Hexagonal ScAuGa from first principles

The starting structure is a calculated one from the Open Quantum Materials Database.

How was it computed?
The geometry is from r2SCAN (our DFT code, 500 eV cutoff) under symmetry constraints. Values from PBEsol (our DFT code), the machine-learned potential PET-OMat-S and the hybrid HSE06 (our DFT code) follow a separate relaxation.

Computing times, on virtual CPUs of a shared AMD EPYC server
Method | k-points | One run
r2SCAN (our DFT code) | 5×5×9 | 44 s on 1 CPU
r2SCAN (VASP) | 5×5×9 | not given
PBEsol (our DFT code) | 5×5×9 | 33 s on 1 CPU
OFR2 (VASP) | 5×5×9 | not given
r2SCAN+SOC (our DFT code) | 5×5×9 | 2.1 min on 1 CPU
HSE06 (our DFT code) | 5×5×9 | 62 s on 6 CPUs
PET-OMat-S | n/a | under 1 s on 1 CPU
One run is the wall time to compute the 9-atom cell from scratch, at fixed geometry with those k-points, plus any analysis of its bands, orbitals and charges, which differs between methods.

HSE06 tends to make a metal's bands too wide and its moments too large, so a GGA is often nearer to measurement. The density of states is a broadened average over interpolated bands, and can be 20% or more from the value at the Fermi level itself.

Where are the atoms?
The crystal is hexagonal (P-62m). Its primitive cell in POSCAR format:
ScAuGa
1.0
7.3146 0 0
-3.6573 6.3347 0
0 0 3.5341
Sc Ga Au
3 3 3
Direct
0 0.6073 0
0.6073 0 0
0.3927 0.3927 0
0 0.2732 0.5
0.2732 0 0.5
0.7268 0.7268 0.5
0 0 0
0.6667 0.3333 0.5
0.3333 0.6667 0.5

What is known of its stability?
At 0 K, PBEsol finds no imaginary vibration at the zone centre, though PET-OMat-S finds it unstable, with imaginary vibration in a supercell of 18 atoms (down to 43i cm⁻¹).

What does the calculation predict?
Property | Method and value
Formation energy (eV/atom) | r2SCAN gives −0.810, PBEsol gives −0.791, PET-OMat-S gives −0.739, HSE06 gives −0.811
Bulk modulus (GPa) | PBEsol gives 117, PET-OMat-S gives 100, HSE06 gives 114
Density of states within 0.4 eV of E_F (states/eV per atom) | r2SCAN gives 0.29, PBEsol gives 0.34, HSE06 gives 0.21
Shear modulus (GPa) | PBEsol gives 62, PET-OMat-S gives 45, HSE06 gives 67

What has been measured?
A sample of this composition has been made, with a cell that fits Pnma (Heletta et al., 2019).